Crystal record: Ni2AuSn (Cmcm)

The starting structure is that of Ni3Sn (P6_3/mmc), with 1/3 of the Ni replaced by Au in one ordered arrangement.

We optimised the atoms and lattice with plane-wave PBEsol in VASP, keeping the symmetry. For comparison we relaxed it with the machine-learned potential PET-OMat-S.

Computing times, on virtual CPUs of a shared server
Method | k-points | One run
PBEsol (VASP) | 7×7×8 | 3 min on 1 CPU
PET-OMat-S | n/a | under 1 s on 1 CPU
One run is the wall time to compute the 8-atom cell from scratch, at fixed geometry with those k-points, plus any analysis of its bands, orbitals and charges, which differs between methods.

The density of states is a broadened average over interpolated bands, and can be 20% or more from the value at the Fermi level itself. The properties listed below are for a state with no moment on Ni.

The crystal is orthorhombic (Cmcm). Its primitive cell in POSCAR format:
Ni2AuSn
1.0
3.0334 -4.39 0
3.0334 4.39 0
0 0 4.2797
Ni Sn Au
4 2 2
Direct
0.3784 0.172 0.75
0.828 0.6216 0.75
0.172 0.3784 0.25
0.6216 0.828 0.25
0.6568 0.3432 0.25
0.3432 0.6568 0.75
0.125 0.875 0.25
0.875 0.125 0.75

At 0 K, PBEsol finds no imaginary vibration at the zone centre.

Formation energy (eV/atom): PBEsol gives −0.159, PET-OMat-S gives −0.117
Volume per atom (Å³): PBEsol gives 14.25, PET-OMat-S gives 14.85
Bulk modulus (GPa): PET-OMat-S gives 144
Density of states at E_F (states/eV per atom): PBEsol gives 0.53
Highest phonon at Γ (cm⁻¹): PBEsol gives 233, PET-OMat-S gives 222

It has no band gap in PBEsol, and the states at the Fermi level are mainly Ni d.